Computed properties of WMo2Ni2 (I4mm)

This crystal was derived from WMo2Co2 (Imm2; itself made from Mo by substitution) by replacing Co by Ni.

Method
Structure relaxed by r2SCAN in the program VASP. Relaxed separately: the machine-learned potential PET-OMat-S.

Computing times, on virtual CPUs of a shared AMD EPYC server
Method | k-points | One run
r2SCAN (VASP) | 12×12×12 | 3.1 min on 4 CPUs
v2-sregTM (VASP) | 12×12×12 | 4.3 min on 2 CPUs
RPA@PBEsol (VASP) | n/a | 60 min on 16 CPUs
PET-OMat-S | n/a | under 1 s on 1 CPU
One run is the wall time to compute the 5-atom cell from scratch, at fixed geometry with those k-points, plus any analysis of its bands, orbitals and charges, which differs between methods. The RPA's time for a cell covers about twenty starts of its program, on the primitive cell and several k-meshes, which count as one run.

The properties listed below are for a state with no moment on Ni. The density of states is a broadened average over interpolated bands, and can be 20% or more from the value at the Fermi level itself.

Properties
Method | Formation energy (eV/atom) | Volume per atom (Å³) | Bulk modulus (GPa) | Density of states at E_F (states/eV per atom)
r2SCAN | 0.027 | 13.63 | n/a | 0.32
PET-OMat-S | 0.024 | 13.85 | 236 | n/a

It has no band gap in r2SCAN, and the states at the Fermi level are mainly Ni d and Mo d.

Stability
At 0 K, PET-OMat-S finds no imaginary vibration in a supercell of 80 atoms. In r2SCAN it is unstable against its elements. The RPA's numerical error is about 5 meV per atom in a crystal with a clear gap and 15 in one without (40 in a magnetic metal), or at times three times that, so it doesn't resolve smaller differences. Its formation energies count from magnetic elements whose own energies can be 0.1 to 0.2 eV per atom off. In RPA@PBEsol (VASP), at the r2SCAN geometry and so with some strain energy, this crystal's formation energy from the elements is 0.022 eV/atom.

Structure
The crystal is tetragonal, I4mm (No. 107), with a = 3.128 Å, c = 13.935 Å. Its sites are Ni 2a (0, 0, 0.6063), 2a (0, 0, 0.1935); Mo 2a (0, 0, 0.7880), 2a (0, 0, 0.3995); W 2a (0, 0, 0.0126).